Relaxed structures: Si3N4

In Si3N4, one N atom in 16 (site 3 of 4) was replaced by C, O or S. All runs used one cell of 28 atoms, in which the atoms and the lattice relaxed.

C substituting for N (site 3 of 4) in Si3N4 (P31c), 1 in 16, spin-polarized, relaxed in PBE (VASP):
28
Lattice="-0.022 -0.0175 5.6902 7.8286 -0.0365 -0.0303 3.8827 6.7811 -0.0361" pbc="T T T"
N 7.788 4.479 0.781
Si 9.162 3.437 1.055
Si 6.197 3.832 1.097
Si 8.016 6.186 1.077
N 6.592 2.127 1.313
N 10.432 4.621 1.269
N 6.365 6.744 1.278
N 9.021 2.586 2.591
N 5.556 4.446 2.621
N 8.829 6.44 2.63
Si 7.535 1.67 2.712
Si 10.376 5.603 2.723
Si 5.519 6.188 2.714
N 3.877 6.764 2.724
N 3.901 2.229 3.646
Si 2.313 2.891 3.938
Si 5.226 3.338 3.941
Si 4.124 0.525 3.958
N 2.676 4.599 4.143
N 2.456 0.013 4.159
C 6.571 2.131 4.165
N 4.924 0.235 5.504
N 1.658 2.319 5.479
N 5.028 4.133 5.504
Si 1.623 0.558 5.605
Si 6.469 1.058 5.632
Si 3.546 5.048 5.606
N 3.866 6.752 5.614

O substituting for N (site 3 of 4) in Si3N4 (P31c), 1 in 16, relaxed in PBE (VASP):
28
Lattice="-0.0327 -0.0891 5.7096 7.8219 0.0096 -0.0456 3.9194 6.7927 -0.13" pbc="T T T"
N 3.927 6.756 -0.118
N 7.799 4.458 0.771
Si 9.208 3.461 1.006
Si 6.202 3.834 1.023
Si 7.995 6.158 1.053
N 6.561 2.132 1.249
N 10.473 4.654 1.199
N 6.356 6.742 1.206
N 9.074 2.568 2.522
N 5.475 4.462 2.511
Si 7.531 1.758 2.638
Si 5.497 6.208 2.638
N 8.836 6.403 2.581
Si 10.396 5.628 2.671
N 7.758 0.039 2.805
N 3.97 2.161 3.651
Si 5.251 3.332 3.828
O 6.729 2.533 3.873
Si 2.36 2.818 3.905
Si 4.128 0.456 4.018
N 2.727 4.537 4.087
N 2.439 -0.031 4.172
N 5.08 4.06 5.413
N 1.687 2.247 5.45
N 4.838 0.099 5.586
Si 1.61 0.491 5.625
Si 6.377 0.918 5.638
Si 3.586 4.959 5.566

S substituting for N (site 3 of 4) in Si3N4 (P31c), 1 in 16, spin-polarized, relaxed in PBE (VASP):
28
Lattice="-0.088 -0.0682 5.7483 7.894 -0.0413 -0.1208 3.9108 6.7916 -0.1411" pbc="T T T"
N 7.803 4.387 0.809
Si 9.268 3.411 0.905
Si 6.175 3.791 1.037
Si 7.997 6.106 1.029
N 10.472 4.656 1.093
N 6.53 2.061 1.214
N 6.348 6.69 1.155
N 9.209 2.436 2.361
Si 7.638 1.649 2.472
N 5.408 4.455 2.49
Si 10.404 5.594 2.59
Si 5.485 6.196 2.603
N 8.83 6.36 2.562
N 7.816 -0.051 2.685
N 3.95 2.139 3.66
Si 2.34 2.792 3.887
Si 5.092 3.422 3.867
Si 4.145 0.427 4.024
N 2.716 4.525 4.063
N 2.417 -0.025 4.158
S 7.088 2.756 4.177
Si 6.338 0.921 5.548
N 1.698 2.267 5.466
N 4.963 4.108 5.484
N 7.795 -0.098 5.58
N 4.809 0.044 5.605
Si 1.572 0.498 5.618
Si 3.484 5.024 5.59
